Relaxed structures: Zr2CoIr3In2

Biaxial strain was applied to Zr2CoIr3In2 in the (010) plane. Positive strain is tensile. Indices refer to the conventional cell of the ordered crystal (C222). On the tetragonal axes of the simpler crystal in which Co and Ir aren't told apart, (010) is of the type {001}. The atoms and the rest of the lattice relaxed, so that the only stress is the imposed one.

Zr2CoIr3In2 (C222), relaxed in r2SCAN:
{"group": "C222", "cell": {"a": 6.102, "b": 7.166, "c": 6.105}, "sites": [["Co", "2b", 0, 0.5, 0], ["In", "4k", 0.25, 0.25, 0.2437], ["Ir", "2a", 0, 0, 0], ["Ir", "2c", 0, 0.5, 0.5], ["Ir", "2d", 0, 0, 0.5], ["Zr", "4k", 0.25, 0.25, 0.7502]]}

Zr2CoIr3In2 (C222), relaxed in PBEsol:
{"group": "C222", "cell": {"a": 6.048, "b": 7.163, "c": 6.051}, "sites": [["Co", "2b", 0, 0.5, 0], ["In", "4k", 0.25, 0.25, 0.2438], ["Ir", "2a", 0, 0, 0], ["Ir", "2c", 0, 0.5, 0.5], ["Ir", "2d", 0, 0, 0.5], ["Zr", "4k", 0.25, 0.25, 0.7507]]}

Zr2CoIr3In2 (C222), relaxed in r2SCAN+rVV10:
{"group": "C222", "cell": {"a": 6.081, "b": 7.145, "c": 6.084}, "sites": [["Co", "2b", 0, 0.5, 0], ["In", "4k", 0.25, 0.25, 0.2439], ["Ir", "2a", 0, 0, 0], ["Ir", "2c", 0, 0.5, 0.5], ["Ir", "2d", 0, 0, 0.5], ["Zr", "4k", 0.25, 0.25, 0.7506]]}

Zr2CoIr3In2 (C222), relaxed in HSEsol:
{"group": "C222", "cell": {"a": 6.059, "b": 7.041, "c": 6.064}, "sites": [["Co", "2b", 0, 0.5, 0], ["In", "4k", 0.25, 0.25, 0.2438], ["Ir", "2a", 0, 0, 0], ["Ir", "2c", 0, 0.5, 0.5], ["Ir", "2d", 0, 0, 0.5], ["Zr", "4k", 0.25, 0.25, 0.751]]}

Zr2CoIr3In2 (C222), relaxed in HSE06:
{"group": "C222", "cell": {"a": 6.113, "b": 7.082, "c": 6.117}, "sites": [["Co", "2b", 0, 0.5, 0], ["In", "4k", 0.25, 0.25, 0.2437], ["Ir", "2a", 0, 0, 0], ["Ir", "2c", 0, 0.5, 0.5], ["Ir", "2d", 0, 0, 0.5], ["Zr", "4k", 0.25, 0.25, 0.7504]]}

Zr2CoIr3In2 (C222), +1% biaxial strain in the (010) plane, relaxed in r2SCAN:
{"group": "C222", "cell": {"a": 6.163, "b": 7.087, "c": 6.166}, "sites": [["Co", "2b", 0, 0.5, 0], ["In", "4k", 0.25, 0.25, 0.2436], ["Ir", "2a", 0, 0, 0], ["Ir", "2c", 0, 0.5, 0.5], ["Ir", "2d", 0, 0, 0.5], ["Zr", "4k", 0.25, 0.25, 0.7504]]}

Zr2CoIr3In2 (C222), +1% biaxial strain in the (010) plane, relaxed in PBEsol:
{"group": "C222", "cell": {"a": 6.108, "b": 7.081, "c": 6.112}, "sites": [["Co", "2b", 0, 0.5, 0], ["In", "4k", 0.25, 0.25, 0.2436], ["Ir", "2a", 0, 0, 0], ["Ir", "2c", 0, 0.5, 0.5], ["Ir", "2d", 0, 0, 0.5], ["Zr", "4k", 0.25, 0.25, 0.7509]]}

Zr2CoIr3In2 (C222), +1% biaxial strain in the (010) plane, relaxed in r2SCAN+rVV10:
{"group": "C222", "cell": {"a": 6.142, "b": 7.065, "c": 6.145}, "sites": [["Co", "2b", 0, 0.5, 0], ["In", "4k", 0.25, 0.25, 0.2437], ["Ir", "2a", 0, 0, 0], ["Ir", "2c", 0, 0.5, 0.5], ["Ir", "2d", 0, 0, 0.5], ["Zr", "4k", 0.25, 0.25, 0.7507]]}

Zr2CoIr3In2 (C222), +1% biaxial strain in the (010) plane, relaxed in HSEsol:
{"group": "C222", "cell": {"a": 6.12, "b": 6.973, "c": 6.124}, "sites": [["Co", "2b", 0, 0.5, 0], ["In", "4k", 0.25, 0.25, 0.2436], ["Ir", "2a", 0, 0, 0], ["Ir", "2c", 0, 0.5, 0.5], ["Ir", "2d", 0, 0, 0.5], ["Zr", "4k", 0.25, 0.25, 0.751]]}

Zr2CoIr3In2 (C222), +2% biaxial strain in the (010) plane, relaxed in r2SCAN:
{"group": "C222", "cell": {"a": 6.224, "b": 7.002, "c": 6.227}, "sites": [["Co", "2b", 0, 0.5, 0], ["In", "4k", 0.25, 0.25, 0.2433], ["Ir", "2a", 0, 0, 0], ["Ir", "2c", 0, 0.5, 0.5], ["Ir", "2d", 0, 0, 0.5], ["Zr", "4k", 0.25, 0.25, 0.7506]]}

Zr2CoIr3In2 (C222), +2% biaxial strain in the (010) plane, relaxed in PBEsol:
{"group": "C222", "cell": {"a": 6.169, "b": 6.989, "c": 6.172}, "sites": [["Co", "2b", 0, 0.5, 0], ["In", "4k", 0.25, 0.25, 0.2433], ["Ir", "2a", 0, 0, 0], ["Ir", "2c", 0, 0.5, 0.5], ["Ir", "2d", 0, 0, 0.5], ["Zr", "4k", 0.25, 0.25, 0.7513]]}

Zr2CoIr3In2 (C222), +2% biaxial strain in the (010) plane, relaxed in r2SCAN+rVV10:
{"group": "C222", "cell": {"a": 6.202, "b": 6.98, "c": 6.206}, "sites": [["Co", "2b", 0, 0.5, 0], ["In", "4k", 0.25, 0.25, 0.2435], ["Ir", "2a", 0, 0, 0], ["Ir", "2c", 0, 0.5, 0.5], ["Ir", "2d", 0, 0, 0.5], ["Zr", "4k", 0.25, 0.25, 0.751]]}

Zr2CoIr3In2 (C222), +2% biaxial strain in the (010) plane, relaxed in HSEsol:
{"group": "C222", "cell": {"a": 6.18, "b": 6.906, "c": 6.185}, "sites": [["Co", "2b", 0, 0.5, 0], ["In", "4k", 0.25, 0.25, 0.2433], ["Ir", "2a", 0, 0, 0], ["Ir", "2c", 0, 0.5, 0.5], ["Ir", "2d", 0, 0, 0.5], ["Zr", "4k", 0.25, 0.25, 0.7511]]}

Zr2CoIr3In2 (C222), +3% biaxial strain in the (010) plane, spin-polarized, relaxed in r2SCAN:
{"group": "C222", "cell": {"a": 6.285, "b": 6.848, "c": 6.289}, "sites": [["Co", "2b", 0, 0.5, 0], ["In", "4k", 0.25, 0.25, 0.2419], ["Ir", "2a", 0, 0, 0], ["Ir", "2c", 0, 0.5, 0.5], ["Ir", "2d", 0, 0, 0.5], ["Zr", "4k", 0.25, 0.25, 0.7485]]}

Zr2CoIr3In2 (C222), +3% biaxial strain in the (010) plane, spin-polarized, relaxed in PBEsol:
{"group": "C222", "cell": {"a": 6.229, "b": 6.861, "c": 6.233}, "sites": [["Co", "2b", 0, 0.5, 0], ["In", "4k", 0.25, 0.25, 0.2427], ["Ir", "2a", 0, 0, 0], ["Ir", "2c", 0, 0.5, 0.5], ["Ir", "2d", 0, 0, 0.5], ["Zr", "4k", 0.25, 0.25, 0.7519]]}

Zr2CoIr3In2 (C222), +3% biaxial strain in the (010) plane, spin-polarized, relaxed in r2SCAN+rVV10:
{"group": "C222", "cell": {"a": 6.263, "b": 6.827, "c": 6.267}, "sites": [["Co", "2b", 0, 0.5, 0], ["In", "4k", 0.25, 0.25, 0.2421], ["Ir", "2a", 0, 0, 0], ["Ir", "2c", 0, 0.5, 0.5], ["Ir", "2d", 0, 0, 0.5], ["Zr", "4k", 0.25, 0.25, 0.7489]]}

Zr2CoIr3In2 (C222), +3% biaxial strain in the (010) plane, spin-polarized, relaxed in HSEsol:
{"group": "C222", "cell": {"a": 6.241, "b": 6.777, "c": 6.245}, "sites": [["Co", "2b", 0, 0.5, 0], ["In", "4k", 0.25, 0.25, 0.2418], ["Ir", "2a", 0, 0, 0], ["Ir", "2c", 0, 0.5, 0.5], ["Ir", "2d", 0, 0, 0.5], ["Zr", "4k", 0.25, 0.25, 0.7477]]}

Zr2CoIr3In2 (C222), +3% biaxial strain in the (010) plane, spin-polarized, relaxed in HSE06:
{"group": "C222", "cell": {"a": 6.295, "b": 6.825, "c": 6.3}, "sites": [["Co", "2b", 0, 0.5, 0], ["In", "4k", 0.25, 0.25, 0.2416], ["Ir", "2a", 0, 0, 0], ["Ir", "2c", 0, 0.5, 0.5], ["Ir", "2d", 0, 0, 0.5], ["Zr", "4k", 0.25, 0.25, 0.7469]]}

Zr2CoIr3In2 (C222), +3% biaxial strain in the (010) plane, other dimensions held, relaxed in r2SCAN:
{"group": "C222", "cell": {"a": 6.285, "b": 7.166, "c": 6.289}, "sites": [["Co", "2b", 0, 0.5, 0], ["In", "4k", 0.25, 0.25, 0.243], ["Ir", "2a", 0, 0, 0], ["Ir", "2c", 0, 0.5, 0.5], ["Ir", "2d", 0, 0, 0.5], ["Zr", "4k", 0.25, 0.25, 0.7488]]}

Zr2CoIr3In2 (C222), +3% biaxial strain in the (010) plane, other dimensions held, relaxed in PBEsol:
{"group": "C222", "cell": {"a": 6.229, "b": 7.163, "c": 6.233}, "sites": [["Co", "2b", 0, 0.5, 0], ["In", "4k", 0.25, 0.25, 0.2431], ["Ir", "2a", 0, 0, 0], ["Ir", "2c", 0, 0.5, 0.5], ["Ir", "2d", 0, 0, 0.5], ["Zr", "4k", 0.25, 0.25, 0.7495]]}

Zr2CoIr3In2 (C222), +3% biaxial strain in the (010) plane, other dimensions held, relaxed in r2SCAN+rVV10:
{"group": "C222", "cell": {"a": 6.263, "b": 7.145, "c": 6.267}, "sites": [["Co", "2b", 0, 0.5, 0], ["In", "4k", 0.25, 0.25, 0.2433], ["Ir", "2a", 0, 0, 0], ["Ir", "2c", 0, 0.5, 0.5], ["Ir", "2d", 0, 0, 0.5], ["Zr", "4k", 0.25, 0.25, 0.7492]]}

Zr2CoIr3In2 (C222), +3% biaxial strain in the (010) plane, other dimensions held, relaxed in HSEsol:
{"group": "C222", "cell": {"a": 6.241, "b": 7.041, "c": 6.245}, "sites": [["Co", "2b", 0, 0.5, 0], ["In", "4k", 0.25, 0.25, 0.2432], ["Ir", "2a", 0, 0, 0], ["Ir", "2c", 0, 0.5, 0.5], ["Ir", "2d", 0, 0, 0.5], ["Zr", "4k", 0.25, 0.25, 0.7496]]}
